Relaxed structures: LiCoPO4

In LiCoPO4, every Co atom was replaced by Cr, Mn or Zn. Each began in the structure of LiCoPO4, and the atoms and the lattice relaxed within its symmetry.

LiMnPO4 (I-4), held on the lattice of LiCoPO4, spin-polarized, relaxed in PBEsol (VASP):
{"group": "I-4", "cell": {"a": 4.75, "c": 7.321}, "sites": [["Li", "2b", 0, 0, 0.5], ["Mn", "2a", 0, 0, 0], ["O", "8g", 0.1827, 0.3019, 0.3689], ["P", "2c", 0, 0.5, 0.25]]}
